Relaxed structures: SiGeP2O

Biaxial strain was applied to SiGeP2O in the (010) plane. Positive strain is tensile. Indices refer to the conventional cell of the ordered crystal (P21). The atoms and the rest of the lattice relaxed, so that the only stress is the imposed one.

SiGeP2O (P21), +0.5% biaxial strain in the (010) plane, relaxed in r2SCAN (VASP):
{"group": "P2_1", "cell": {"a": 6.001, "b": 5.937, "c": 6.076, "beta": 116.66}, "sites": [["Ge", "2a", 0.0055, 0.2625, 0.3152], ["O", "2a", 0.2573, 0.1815, 0.2403], ["P", "2a", 0.0216, 0.6543, 0.3338], ["P", "2a", 0.3495, 0.6372, 0.0236], ["Si", "2a", 0.3175, 0.2571, 0.0128]]}

SiGeP2O (P21), +0.5% biaxial strain in the (010) plane, relaxed in PBEsol (VASP):
{"group": "P2_1", "cell": {"a": 5.936, "b": 5.87, "c": 6.037, "beta": 117.3}, "sites": [["Ge", "2a", 0.0107, 0.2618, 0.3178], ["O", "2a", 0.2697, 0.1735, 0.251], ["P", "2a", 0.0371, 0.6599, 0.336], ["P", "2a", 0.3494, 0.6416, 0.0358], ["Si", "2a", 0.3181, 0.2558, 0.0144]]}

SiGeP2O (P21), +1% biaxial strain in the (010) plane, relaxed in r2SCAN (VASP):
{"group": "P2_1", "cell": {"a": 6.031, "b": 5.934, "c": 6.107, "beta": 116.66}, "sites": [["Ge", "2a", 0.0046, 0.2622, 0.3143], ["O", "2a", 0.2539, 0.1821, 0.237], ["P", "2a", 0.0196, 0.6541, 0.3342], ["P", "2a", 0.3501, 0.6372, 0.0222], ["Si", "2a", 0.3168, 0.257, 0.0123]]}

SiGeP2O (P21), +1% biaxial strain in the (010) plane, relaxed in PBEsol (VASP):
{"group": "P2_1", "cell": {"a": 5.965, "b": 5.867, "c": 6.067, "beta": 117.3}, "sites": [["Ge", "2a", 0.0097, 0.2615, 0.3168], ["O", "2a", 0.2662, 0.1741, 0.2477], ["P", "2a", 0.0349, 0.6597, 0.3363], ["P", "2a", 0.35, 0.6417, 0.0343], ["Si", "2a", 0.3174, 0.2557, 0.0139]]}

SiGeP2O (P21), +1.5% biaxial strain in the (010) plane, relaxed in r2SCAN (VASP):
{"group": "P2_1", "cell": {"a": 6.061, "b": 5.93, "c": 6.137, "beta": 116.66}, "sites": [["Ge", "2a", 0.0039, 0.2618, 0.3135], ["O", "2a", 0.2508, 0.1828, 0.2339], ["P", "2a", 0.0175, 0.6539, 0.3345], ["P", "2a", 0.3504, 0.6372, 0.0206], ["Si", "2a", 0.3162, 0.2569, 0.0118]]}

SiGeP2O (P21), +1.5% biaxial strain in the (010) plane, relaxed in PBEsol (VASP):
{"group": "P2_1", "cell": {"a": 5.995, "b": 5.864, "c": 6.097, "beta": 117.3}, "sites": [["Ge", "2a", 0.0082, 0.2612, 0.3156], ["O", "2a", 0.2623, 0.1748, 0.2443], ["P", "2a", 0.0327, 0.6594, 0.3367], ["P", "2a", 0.3509, 0.6416, 0.033], ["Si", "2a", 0.3166, 0.2556, 0.0133]]}

SiGeP2O (P21), +1.5% biaxial strain in the (010) plane, other dimensions held, relaxed in r2SCAN (VASP):
{"group": "P2_1", "cell": {"a": 6.061, "b": 5.941, "c": 6.137, "beta": 116.66}, "sites": [["Ge", "2a", 0.0036, 0.262, 0.3134], ["O", "2a", 0.2504, 0.1833, 0.2336], ["P", "2a", 0.0173, 0.6536, 0.3346], ["P", "2a", 0.3506, 0.6368, 0.0203], ["Si", "2a", 0.316, 0.257, 0.0116]]}

SiGeP2O (P21), +1.5% biaxial strain in the (010) plane, other dimensions held, relaxed in PBEsol (VASP):
{"group": "P2_1", "cell": {"a": 5.995, "b": 5.872, "c": 6.097, "beta": 117.3}, "sites": [["Ge", "2a", 0.0081, 0.2613, 0.3154], ["O", "2a", 0.262, 0.1751, 0.2439], ["P", "2a", 0.0326, 0.6591, 0.3368], ["P", "2a", 0.3509, 0.6414, 0.0329], ["Si", "2a", 0.3165, 0.2558, 0.0131]]}
